Relaxed structures: TlF

Superlattices of TlF and RbF were built with (010) interfaces. Each has n planes of Tl and then n of Rb, and n was varied. Each stands free: its atoms and lattice relaxed, so the two kinds of layer share one in-plane lattice. The two pure crystals are given unstrained, in the same structure.

TlF (Cmcm), unstable to distortion according to a learned potential, relaxed in rev-vdW-DF2 (Quantum ESPRESSO):
{"group": "Cmcm", "cell": {"a": 3.725, "b": 12.895, "c": 3.8}, "sites": [["F", "4c", 0, 0.3209, 0.75], ["Tl", "4c", 0, 0.1292, 0.75]]}

TlF (Cmcm), unstable to distortion according to a learned potential, relaxed in LDA (GPAW):
{"group": "Cmcm", "cell": {"a": 3.534, "b": 12.543, "c": 3.62}, "sites": [["F", "4c", 0, 0.3168, 0.75], ["Tl", "4c", 0, 0.1253, 0.75]]}

RbTlF2 (Amm2), 1 + 1 superlattice, relaxed in rev-vdW-DF2 (Quantum ESPRESSO):
{"group": "Amm2", "cell": {"a": 4.017, "b": 3.781, "c": 12.007}, "sites": [["F", "2a", 0, 0, 0.3517], ["F", "2b", 0.5, 0, 0.6608], ["Rb", "2a", 0, 0, 0.1228], ["Tl", "2b", 0.5, 0, 0.8646]]}

RbTlF2 (Pmmn), 2 + 2 superlattice, unstable to distortion according to a learned potential, relaxed in rev-vdW-DF2 (Quantum ESPRESSO):
{"group": "Pmmn", "origin": 2, "cell": {"a": 3.809, "b": 3.945, "c": 12.405}, "sites": [["F", "2a", 0.25, 0.25, 0.9226], ["F", "2b", 0.25, 0.75, 0.6095], ["Rb", "2b", 0.25, 0.75, 0.3851], ["Tl", "2a", 0.25, 0.25, 0.1211]]}

RbTlF2 (Amm2), 3 + 3 superlattice, unstable to distortion according to a learned potential, relaxed in r2SCAN+rVV10 (VASP):
{"group": "Amm2", "cell": {"a": 4.035, "b": 3.659, "c": 34.732}, "sites": [["F", "2a", 0, 0, 0.1125], ["F", "2a", 0, 0, 0.4497], ["F", "2a", 0, 0, 0.7854], ["F", "2b", 0.5, 0, 0.2179], ["F", "2b", 0.5, 0, 0.5571], ["F", "2b", 0.5, 0, 0.8699], ["Rb", "2a", 0, 0, 0.3731], ["Rb", "2b", 0.5, 0, 0.2942], ["Rb", "2b", 0.5, 0, 0.9549], ["Tl", "2a", 0, 0, 0.0439], ["Tl", "2a", 0, 0, 0.7123], ["Tl", "2b", 0.5, 0, 0.6291]]}

RbTlF2 (Amm2), 3 + 3 superlattice, unstable to distortion according to a learned potential, relaxed in rev-vdW-DF2 (Quantum ESPRESSO):
{"group": "Amm2", "cell": {"a": 4.021, "b": 3.753, "c": 35.844}, "sites": [["F", "2a", 0, 0, 0.128], ["F", "2a", 0, 0, 0.443], ["F", "2a", 0, 0, 0.7809], ["F", "2b", 0.5, 0, 0.215], ["F", "2b", 0.5, 0, 0.5511], ["F", "2b", 0.5, 0, 0.8883], ["Rb", "2a", 0, 0, 0.046], ["Rb", "2a", 0, 0, 0.7065], ["Rb", "2b", 0.5, 0, 0.626], ["Tl", "2a", 0, 0, 0.3725], ["Tl", "2b", 0.5, 0, 0.2869], ["Tl", "2b", 0.5, 0, 0.9558]]}

RbTlF2 (Pmma), 4 + 4 superlattice, unstable to distortion according to a learned potential, relaxed in rev-vdW-DF2 (Quantum ESPRESSO):
{"group": "Pmma", "cell": {"a": 4.006, "b": 3.756, "c": 24.219}, "sites": [["F", "2e", 0.25, 0, 0.4119], ["F", "2e", 0.25, 0, 0.9383], ["F", "2f", 0.25, 0.5, 0.1745], ["F", "2f", 0.25, 0.5, 0.6679], ["Rb", "2e", 0.25, 0, 0.8231], ["Rb", "2f", 0.25, 0.5, 0.0596], ["Tl", "2e", 0.25, 0, 0.3102], ["Tl", "2f", 0.25, 0.5, 0.5661]]}

RbF (Cmcm), unstable to distortion according to a learned potential, relaxed in r2SCAN+rVV10 (VASP):
{"group": "Cmcm", "cell": {"a": 3.512, "b": 10.436, "c": 4.401}, "sites": [["F", "4c", 0, 0.3838, 0.75], ["Rb", "4c", 0, 0.1203, 0.75]]}

RbF (Cmcm), unstable to distortion according to a learned potential, relaxed in rev-vdW-DF2 (Quantum ESPRESSO):
{"group": "Cmcm", "cell": {"a": 3.595, "b": 10.759, "c": 4.358}, "sites": [["F", "4c", 0, 0.3792, 0.75], ["Rb", "4c", 0, 0.1217, 0.75]]}

RbF (Cmcm), unstable to distortion according to a learned potential, relaxed in LDA (GPAW):
{"group": "Cmcm", "cell": {"a": 3.435, "b": 10.188, "c": 4.295}, "sites": [["F", "4c", 0, 0.3837, 0.75], ["Rb", "4c", 0, 0.1197, 0.75]]}
